Crystal record: ScTiMn2Cu8Ga4 (I4/mmm)

This crystal was built from TiMnCu4Ga2 (P4/mmm) by replacing 50% of the Ti by Hf in an ordered pattern, then replacing Hf by Sc.

We optimised the atoms and lattice with plane-wave r2SCAN in VASP, keeping the symmetry. For comparison we relaxed it with PBEsol (VASP) and the machine-learned potential PET-OMat-S.

Computing times, on virtual CPUs of a shared AMD EPYC server
Method | k-points | One run
r2SCAN (VASP) | 6×6×6 | not given
PBEsol (VASP) | 6×6×6 | not given
PET-OMat-S | n/a | under 1 s on 1 CPU
PBEsol+DMFT (w2dynamics) | 6×6×6 | 12 min on 16 CPUs
One run is the wall time to compute the 16-atom cell from scratch, at fixed geometry with those k-points, plus any analysis of its bands, orbitals and charges, which differs between methods. DMFT's k-points and times are for primitive cells, which can have fewer atoms, and one run covers its bands and all the iterations of its loop.

r2SCAN tends to overstate a metal's moments. The formation energy's elemental references include antiferromagnetic fcc Mn. Bulk ScTiMn2Cu8Ga4 was computed with parallel spins. At its relaxed geometry under PBEsol, one antiparallel start ends about 85 meV per magnetic atom higher, and no other order was tried.

The crystal is tetragonal (I4/mmm). Its primitive cell in extended XYZ format, in Å:
16
Lattice="-4.2555 4.2555 0 -4.2555 -4.2555 0 4.2555 0 5.9515" pbc="T T T"
Sc 0 0 0
Ti -4.256 0 0
Mn -2.128 -2.128 2.976
Mn -2.128 2.128 2.976
Cu -4.256 -2.064 1.534
Cu -4.256 2.064 1.534
Cu 0 2.064 4.417
Cu 0 -2.064 4.417
Cu -6.32 0 1.534
Cu -2.191 0 1.534
Cu 2.064 0 4.417
Cu -2.064 0 4.417
Ga 0 0 2.927
Ga -4.256 0 3.024
Ga -2.128 -2.128 0
Ga -2.128 2.128 0

Property | r2SCAN | PBEsol | PET-OMat-S
Formation energy (eV/atom) | −0.229 | −0.165 | −0.170
Spin moment per atom (μB) | 0.48 | 0.47 | n/a
Volume per atom (Å³) | 13.47 | 13.14 | 13.72
Bulk modulus (GPa) | n/a | n/a | 117

It has no band gap in r2SCAN. OFR2 in the program VASP has no result, as it failed a test of convergence. Dynamical mean-field theory (PBEsol+DMFT in w2dynamics; U = 6 eV and J = 0.76 eV on Mn d; U = 3.7 eV and J = 0.57 eV on Ti d) describes the paramagnet at 600 K. Such results depend on U and J. The paramagnet is a bad metal, in which d electrons of Mn scatter too strongly to form quasiparticles, so it has no mass enhancement. It has unscreened d moments of up to 3.5 μB.

At 0 K, PET-OMat-S finds no imaginary vibration in a supercell of 64 atoms.